Relaxed structures: Sr2ZrPbO6

In Sr2ZrPbO6, every Zr atom was replaced by Ti or Hf. Each began in the structure of Sr2ZrPbO6, and the atoms and the lattice relaxed within its symmetry.

Sr2ZrPbO6 (R3), relaxed in LDA (VASP):
{"group": "R3", "cell": {"a": 5.839, "c": 14.114}, "sites": [["O", "9b", 0.0145, 0.428, 0.0355], ["O", "9b", 0.0888, 0.7549, 0.8712], ["Pb", "3a", 0, 0, 0.7813], ["Sr", "3a", 0, 0, 0.0237], ["Sr", "3a", 0, 0, 0.5232], ["Zr", "3a", 0, 0, 0.2812]]}

Sr2TiPbO6 (R-3), relaxed in LDA (VASP):
{"group": "R-3", "cell": {"a": 5.708, "c": 13.661}, "sites": [["O", "18f", 0.0194, 0.4425, 0.7472], ["Pb", "3b", 0, 0, 0.5], ["Sr", "6c", 0, 0, 0.2475], ["Ti", "3a", 0, 0, 0]]}

Sr2TiPbO6 (R-3), relaxed in r2SCAN (our DFT code):
{"group": "R-3", "cell": {"a": 5.758, "c": 13.872}, "sites": [["O", "18f", 0.0177, 0.4463, 0.747], ["Pb", "3b", 0, 0, 0.5], ["Sr", "6c", 0, 0, 0.2483], ["Ti", "3a", 0, 0, 0]]}

Sr2TiPbO6 (R3), held on the lattice of Sr2ZrPbO6, relaxed in PBEsol (our DFT code):
{"group": "R3", "cell": {"a": 5.875, "c": 14.272}, "sites": [["O", "9b", 0.0263, 0.444, 0.0359], ["O", "9b", 0.1118, 0.7632, 0.8752], ["Pb", "3a", 0, 0, 0.7791], ["Sr", "3a", 0, 0, 0.0224], ["Sr", "3a", 0, 0, 0.517], ["Ti", "3a", 0, 0, 0.278]]}

Sr2TiPbO6 (R3), held on the lattice of Sr2ZrPbO6, relaxed in LDA (VASP):
{"group": "R3", "cell": {"a": 5.839, "c": 14.116}, "sites": [["O", "9b", 0.0255, 0.4452, 0.0344], ["O", "9b", 0.1113, 0.7624, 0.8736], ["Pb", "3a", 0, 0, 0.7803], ["Sr", "3a", 0, 0, 0.0257], ["Sr", "3a", 0, 0, 0.5199], ["Ti", "3a", 0, 0, 0.2797]]}

Sr2TiPbO6 (R3), held on the lattice of Sr2ZrPbO6, relaxed in r2SCAN (our DFT code):
{"group": "R3", "cell": {"a": 5.9, "c": 14.255}, "sites": [["O", "9b", 0.0224, 0.448, 0.0339], ["O", "9b", 0.1162, 0.7665, 0.873], ["Pb", "3a", 0, 0, 0.7803], ["Sr", "3a", 0, 0, 0.0275], ["Sr", "3a", 0, 0, 0.5217], ["Ti", "3a", 0, 0, 0.2793]]}
